Relaxed structures: CaZn2Sb2

Films of CaZn2Sb2 with (11-20) faces were cut to different thicknesses. Each has the bulk's composition, and bare surfaces. The in-plane lattice was held at the bulk's, and all atoms relaxed.

CaZn2Sb2 (P-3m1), relaxed in LDA (VASP):
{"group": "P-3m1", "cell": {"a": 4.369, "c": 7.242}, "sites": [["Ca", "1a", 0, 0, 0], ["Sb", "2d", "1/3", "2/3", 0.2557], ["Zn", "2d", "1/3", "2/3", 0.6335]]}

The (11-20) surface of CaZn2Sb2 (P-3m1), 4.4 Å film, relaxed in LDA (VASP):
10
Lattice="7.2425 0 0 0 7.5678 0 0 0 15.185" pbc="T T F"
Sb 5.362 1.29 6.218
Sb 1.88 6.277 6.218
Ca 0 3.784 6.91
Zn 2.797 1.053 7.004
Zn 4.446 6.515 7.004
Zn 4.446 2.731 8.181
Zn 2.797 4.837 8.181
Ca 0 0 8.275
Sb 1.88 2.494 8.967
Sb 5.362 5.074 8.967

The (11-20) surface of CaZn2Sb2 (P-3m1), 6.6 Å film, relaxed in LDA (VASP):
15
Lattice="7.2425 0 0 0 7.5678 0 0 0 17.37" pbc="T T F"
Sb 5.389 1.253 6.287
Sb 1.853 6.314 6.287
Ca 0 3.784 6.608
Zn 2.85 1.095 6.85
Zn 4.393 6.472 6.85
Ca 0 0 8.685
Zn 4.8 2.26 8.685
Sb 1.874 2.674 8.685
Sb 5.369 4.894 8.685
Zn 2.443 5.308 8.685
Zn 2.85 1.095 10.52
Zn 4.393 6.472 10.52
Ca 0 3.784 10.762
Sb 5.389 1.253 11.083
Sb 1.853 6.314 11.083

The (11-20) surface of CaZn2Sb2 (P-3m1), 8.7 Å film, relaxed in LDA (VASP):
20
Lattice="7.2425 0 0 0 7.5678 0 0 0 19.5551" pbc="T T F"
Sb 5.32 1.317 6.244
Sb 1.922 6.251 6.244
Ca 0 3.784 6.726
Zn 2.803 1.062 6.907
Zn 4.439 6.506 6.907
Ca 0 0 8.434
Zn 4.631 2.456 8.543
Zn 2.611 5.112 8.543
Sb 1.836 2.577 8.782
Sb 5.407 4.991 8.782
Sb 5.407 1.207 10.773
Sb 1.836 6.361 10.773
Zn 2.611 1.328 11.012
Zn 4.631 6.24 11.012
Ca 0 3.784 11.121
Zn 4.439 2.722 12.648
Zn 2.803 4.845 12.648
Ca 0 0 12.829
Sb 1.922 2.467 13.311
Sb 5.32 5.101 13.311
